Relaxed structures: ScMn6Ge6

In ScMn6Ge6, every Mn atom was replaced by Co or Re. Each began in the structure of ScMn6Ge6, and the atoms and the lattice relaxed within its symmetry.

ScMn6Ge6 (P6/mmm), spin-polarized, relaxed in LDA (SIESTA):
{"group": "P6/mmm", "cell": {"a": 5.0, "c": 7.943}, "sites": [["Ge", "2c", "1/3", "2/3", 0], ["Ge", "2d", "1/3", "2/3", 0.5], ["Ge", "2e", 0, 0, 0.1607], ["Mn", "6i", 0, 0.5, 0.2511], ["Sc", "1b", 0, 0, 0.5]]}

ScCo6Ge6 (P6/mmm), relaxed in PBE (VASP):
{"group": "P6/mmm", "cell": {"a": 5.051, "c": 7.775}, "sites": [["Co", "6i", 0, 0.5, 0.2505], ["Ge", "2c", "1/3", "2/3", 0], ["Ge", "2d", "1/3", "2/3", 0.5], ["Ge", "2e", 0, 0, 0.1602], ["Sc", "1b", 0, 0, 0.5]]}

ScCo6Ge6 (P6/mmm), relaxed in LDA (SIESTA):
{"group": "P6/mmm", "cell": {"a": 4.941, "c": 7.667}, "sites": [["Co", "6i", 0, 0.5, 0.2504], ["Ge", "2c", "1/3", "2/3", 0], ["Ge", "2d", "1/3", "2/3", 0.5], ["Ge", "2e", 0, 0, 0.1609], ["Sc", "1b", 0, 0, 0.5]]}

ScRe6Ge6 (P6/mmm), unstable to distortion according to a learned potential, relaxed in LDA (SIESTA):
{"group": "P6/mmm", "cell": {"a": 5.28, "c": 8.405}, "sites": [["Ge", "2c", "1/3", "2/3", 0], ["Ge", "2d", "1/3", "2/3", 0.5], ["Ge", "2e", 0, 0, 0.1526], ["Re", "6i", 0, 0.5, 0.2505], ["Sc", "1b", 0, 0, 0.5]]}

ScRe6Ge6 (P6/mmm), held on the lattice of ScMn6Ge6, relaxed in PBE (VASP):
{"group": "P6/mmm", "cell": {"a": 5.123, "c": 8.101}, "sites": [["Ge", "2c", "1/3", "2/3", 0], ["Ge", "2d", "1/3", "2/3", 0.5], ["Ge", "2e", 0, 0, 0.1503], ["Re", "6i", 0, 0.5, 0.2509], ["Sc", "1b", 0, 0, 0.5]]}

ScRe6Ge6 (P6/mmm), held on the lattice of ScMn6Ge6, relaxed in LDA (SIESTA):
{"group": "P6/mmm", "cell": {"a": 5.0, "c": 7.943}, "sites": [["Ge", "2c", "1/3", "2/3", 0], ["Ge", "2d", "1/3", "2/3", 0.5], ["Ge", "2e", 0, 0, 0.1501], ["Re", "6i", 0, 0.5, 0.251], ["Sc", "1b", 0, 0, 0.5]]}
